Relaxed structures: TaNbC2

One point defect at a time was put into TaNbC2: C vacancy; Ta vacancy. The perfect cell has 28 atoms. Its lattice was held, and the atoms relaxed.

A neutral C vacancy in TaNbC2 (R-3m), 28-atom cell, relaxed in PBE (GPAW):
{"group": "R3", "cell": {"a": 8.377, "c": 15.509}, "sites": [["C", "3a", 0, 0, 0.0367], ["C", "9b", 0.0474, 0.2379, 0.7026], ["C", "9b", 0.0498, 0.2401, 0.2015], ["C", "9b", 0.1429, 0.7141, 0.0372], ["C", "9b", 0.1436, 0.717, 0.5348], ["Nb", "3a", 0, 0, 0.2855], ["Nb", "9b", 0.0459, 0.2374, 0.9507], ["Nb", "9b", 0.1321, 0.7144, 0.2897], ["Ta", "3a", 0, 0, 0.7855], ["Ta", "9b", 0.0465, 0.247, 0.4486], ["Ta", "9b", 0.1419, 0.7127, 0.7876]]}

A neutral Ta vacancy in TaNbC2 (R-3m), 28-atom cell, relaxed in PBE (GPAW):
{"group": "R-3", "cell": {"a": 8.377, "c": 15.509}, "sites": [["C", "6c", 0, 0, 0.2496], ["C", "18f", 0.0473, 0.2376, 0.9163], ["C", "18f", 0.0499, 0.2442, 0.4164], ["Nb", "3a", 0, 0, 0], ["Nb", "18f", 0.0529, 0.2318, 0.6615], ["Ta", "18f", 0.0522, 0.245, 0.1682]]}
